Relaxed structures: ReTe2

In ReTe2, every Re atom was replaced by Mo or W. Each began in the structure of ReTe2, and the atoms and the lattice relaxed within its symmetry.

ReTe2 (P63/mmc), unstable to distortion according to a learned potential, relaxed in vdW-DF-cx (SIESTA):
{"group": "P6_3/mmc", "cell": {"a": 3.668, "c": 13.275}, "sites": [["Re", "2c", "1/3", "2/3", 0.25], ["Te", "4f", "1/3", "2/3", 0.622]]}

WTe2 (P63/mmc), relaxed in vdW-DF-cx (SIESTA):
{"group": "P6_3/mmc", "cell": {"a": 3.542, "c": 14.032}, "sites": [["Te", "4f", "1/3", "2/3", 0.6191], ["W", "2c", "1/3", "2/3", 0.25]]}

WTe2 (P63/mmc), held on the lattice of ReTe2, relaxed in r2SCAN+rVV10 (VASP) (doubtful: two programs disagree under rev-vdW-DF2):
{"group": "P6_3/mmc", "cell": {"a": 3.687, "c": 13.454}, "sites": [["Te", "4f", "1/3", "2/3", 0.6206], ["W", "2c", "1/3", "2/3", 0.25]]}

WTe2 (P63/mmc), held on the lattice of ReTe2, relaxed in rev-vdW-DF2 (Quantum ESPRESSO) (doubtful: two programs disagree under rev-vdW-DF2):
{"group": "P6_3/mmc", "cell": {"a": 3.681, "c": 13.379}, "sites": [["Te", "4f", "1/3", "2/3", 0.6188], ["W", "2c", "1/3", "2/3", 0.25]]}

WTe2 (P63/mmc), held on the lattice of ReTe2, relaxed in vdW-DF-cx (SIESTA):
{"group": "P6_3/mmc", "cell": {"a": 3.667, "c": 13.275}, "sites": [["Te", "4f", "1/3", "2/3", 0.6163], ["W", "2c", "1/3", "2/3", 0.25]]}
